YAuSe2 (C2/m)

The starting structure is a calculated one from the Alexandria database (agm003144549).

Method
Quantum ESPRESSO relaxed the cell in PBEsol, with GBRV 1.5 ultrasoft PBEsol pseudopotentials, cutoffs of 40 Ry for the orbitals and 320 Ry for the density, and Gaussian smearing of 0.02 eV. That geometry also served for G0W0@PBEsol (VASP). A copy was also relaxed with the machine-learned potential PET-OMAD-S.

Computing times, on virtual CPUs of a shared Intel Xeon server
Method | k-points | One run
PBEsol (Quantum ESPRESSO) | 9×9×4 | 2.7 min on 2 CPUs
r2SCAN (VASP) | 9×9×4 | not given
mTASK (VASP) | 9×9×4 | not given
DSH (VASP) | 5×5×2 | not given
HSE06 (VASP) | 4×4×2 | not given
G0W0@PBEsol (VASP) | 4×4×4 | not given
evGW0@PBEsol (VASP) | 3×3×3 | not given
G0W0+BSE (VASP) | 9×9×4 | not given
PET-OMAD-S | n/a | under 1 s on 1 CPU
One run is the wall time to compute the 4-atom cell from scratch, at fixed geometry with those k-points, plus any analysis of its bands, orbitals and charges, which differs between methods. One run of DSH (VASP) leaves out the run for its permittivity. Semilocal runs correct the energies, forces and stresses of HSE06 (VASP) for a coarse k-mesh, and a single run's time leaves them out. The time of a method with +BSE in its name includes its semilocal bands and screening, but not the run whose gap it borrows.

The relaxed crystal lies within 0.1 Å of the higher symmetry R-3m. In a test of crystals so near a higher symmetry, about one in twenty had stopped over 1 meV per atom short of its minimum. The G0W0@PBEsol k-mesh misses a band edge, which was reached by a step of 0.11 eV along the PBEsol bands.

Structure
data_YAuSe2
_symmetry_space_group_name_H-M 'C2/m'
_symmetry_Int_Tables_number 12
_cell_length_a 7.287
_cell_length_b 4.204
_cell_length_c 8.071
_cell_angle_alpha 90
_cell_angle_beta 107.35
_cell_angle_gamma 90
loop_
_atom_site_label
_atom_site_fract_x
_atom_site_fract_y
_atom_site_fract_z
Se1 0.3959 0 0.1901
Y1 0 0 0
Au1 0 0.5 0.5

Properties
Band gap (eV): PBEsol gives 1.25, G0W0@PBEsol gives 2.37
Formation energy (eV/atom): PBEsol gives −1.057, PET-OMAD-S gives −1.061
Volume per atom (Å³): PBEsol gives 29.50, PET-OMAD-S gives 29.30
Mean static permittivity: PBEsol gives 11.3

In PBEsol the gap is indirect; the valence edge is mainly Se p; the conduction edge is mainly Y d and Au s. The self-consistent evGW0@PBEsol in the program VASP gives a band gap of 2.59 eV. The hybrid HSE06 in the program VASP disagrees on the formation energy, giving −1.357 eV/atom. r2SCAN in the program VASP disagrees on the formation energy, giving −1.327 eV/atom. Excitons were added by the Bethe-Salpeter equation (G0W0+BSE, in VASP), on r2SCAN bands moved rigidly to the gap of G0W0@PBEsol. The equation's k-mesh and limited bands can put its refractive index 5% off, or 10% near the absorption edge. Too narrow a borrowed gap puts the excitons too low by as much, and an index too high. In G0W0+BSE, the mean refractive index at 589 nm is 2.87.

Stability
At 0 K, PBEsol finds no imaginary vibration at the zone centre, though PET-OMAD-S finds a vibration that is very soft or unstable.